Relaxed structures: Ag3Cu3Sn2

In strained Ag3Cu3Sn2, one Ag atom in 12 (site 2 of 2) was replaced by Pd or Cd. All runs used one cell of 32 atoms, in which the atoms and the lattice normal to the strained plane relaxed.

Ag3Cu3Sn2 (Pmm2), under -0.75% of biaxial strain in the (100) plane (on the ordered crystal's own axes), relaxed in LDA:
{"group": "Pmm2", "cell": {"a": 4.482, "b": 5.672, "c": 4.853}, "sites": [["Ag", "1c", 0.5, 0, 0.3129], ["Ag", "2g", 0, 0.2584, 0.152], ["Cu", "1b", 0, 0.5, 0.6791], ["Cu", "2h", 0.5, 0.2655, 0.835], ["Sn", "1a", 0, 0, 0.6748], ["Sn", "1d", 0.5, 0.5, 0.3593]]}

Pd substituting for Ag (site 2 of 2) in Ag3Cu3Sn2 (Pmm2), under -0.75% of biaxial strain in the (100) plane (on the ordered crystal's own axes), 1 in 12, relaxed in LDA:
32
Lattice="-5.6716 -4.8527 -4.4655 5.6716 -4.8527 4.4655 -5.6716 4.8527 4.4655" pbc="T T T"
Sn -2.842 -6.607 -2.237
Cu -4.25 -4.045 -2.23
Ag -4.232 -5.583 0
Ag -1.505 -5.58 0
Cu -2.86 -3.267 0
Sn -5.666 -3.225 0
Ag -1.439 -0.752 0
Ag -9.912 -0.746 0
Ag -7.17 -0.715 0
Ag -4.175 -0.725 0
Sn -2.842 -6.607 2.237
Ag -0.02 -6.289 2.237
Cu 1.616 -4.079 2.212
Cu -4.25 -4.045 2.23
Cu -1.619 -4.038 2.226
Ag -0.009 -1.601 2.222
Ag -5.691 -1.437 2.228
Cu -7.291 0.814 2.24
Cu -1.402 0.811 2.218
Sn -2.859 -1.716 2.273
Cu -4.055 0.773 2.254
Cu -2.872 -3.296 4.466
Sn 0.007 -3.296 4.466
Cu 2.877 -3.297 4.466
Sn -5.639 -3.208 4.466
Pd -4.182 -0.798 4.466
Ag -1.425 -0.722 4.466
Sn -5.617 1.476 4.466
Cu -2.821 1.512 4.466
Sn -2.859 -1.716 6.658
Ag -0.009 -1.601 6.709
Cu -1.402 0.811 6.713

Cd substituting for Ag (site 2 of 2) in Ag3Cu3Sn2 (Pmm2), under -0.75% of biaxial strain in the (100) plane (on the ordered crystal's own axes), 1 in 12, relaxed in LDA:
32
Lattice="-5.6716 -4.8527 -4.4987 5.6716 -4.8527 4.4987 -5.6716 4.8527 4.4987" pbc="T T T"
Cu -4.105 -4.067 -2.252
Sn -0.012 -8.164 0
Ag -4.192 -5.606 0
Ag -1.442 -5.598 0
Sn -5.673 -3.31 0
Cu -2.835 -3.326 0
Sn -0.06 -3.185 0
Ag -7.113 -0.762 0
Ag -9.852 -0.73 0
Ag -4.222 -0.738 0
Ag -1.496 -0.701 0
Sn -2.825 -6.586 2.248
Ag 0.023 -6.424 2.247
Sn -2.806 -1.786 2.213
Cu -7.1 0.772 2.244
Cu -4.249 0.836 2.229
Sn 2.866 -6.639 2.286
Cu -4.105 -4.067 2.252
Cu -1.428 -4.081 2.254
Cu 1.423 -4.017 2.27
Sn -8.497 -1.733 2.251
Ag -5.648 -1.571 2.251
Ag 0.006 -1.454 2.253
Cu -1.597 0.786 2.26
Cu -2.798 -3.302 4.499
Sn -0.014 -3.262 4.499
Cu 2.804 -3.275 4.499
Cd -4.21 -0.684 4.499
Ag -1.487 -0.75 4.499
Cu -2.839 1.597 4.499
Ag 0.006 -1.454 6.744
Cu -1.597 0.786 6.737
